Relaxed structures: CoIrCl6

Biaxial strain was applied to a sheet of CoIrCl6 in its plane. Positive strain is tensile. Only the atoms relaxed in the strained cells.

A sheet of CoIrCl6, +0.75% biaxial strain in its plane, relaxed in PBE (GPAW):
8
Lattice="-6.0135 0 0 3.0068 -5.2079 0 0 0 15.5747" pbc="T T F"
Cl -1.979 -3.324 6.514
Cl -4.896 -1.832 6.514
Cl -2.145 -0.052 6.514
Ir 0 -3.472 7.787
Co -3.007 -1.736 7.787
Cl -4.035 -3.324 9.061
Cl -1.117 -1.832 9.061
Cl -3.868 -0.052 9.061

A sheet of CoIrCl6, +1.5% biaxial strain in its plane, relaxed in PBE (GPAW):
8
Lattice="-6.0583 0 0 3.0292 -5.2466 0 0 0 15.5747" pbc="T T F"
Cl -1.988 -3.343 6.521
Cl -4.93 -1.854 6.521
Cl -2.169 -0.05 6.521
Ir 0 -3.498 7.787
Co -3.029 -1.749 7.787
Cl -4.07 -3.343 9.054
Cl -1.128 -1.854 9.054
Cl -3.889 -0.05 9.054

A sheet of CoIrCl6, +2.25% biaxial strain in its plane, relaxed in PBE (GPAW):
8
Lattice="-6.1031 0 0 3.0515 -5.2854 0 0 0 15.5747" pbc="T T F"
Cl -1.997 -3.362 6.528
Cl -4.964 -1.875 6.528
Cl -2.193 -0.049 6.528
Ir 0 -3.524 7.787
Co -3.052 -1.762 7.787
Cl -4.106 -3.362 9.047
Cl -1.139 -1.875 9.047
Cl -3.91 -0.049 9.047
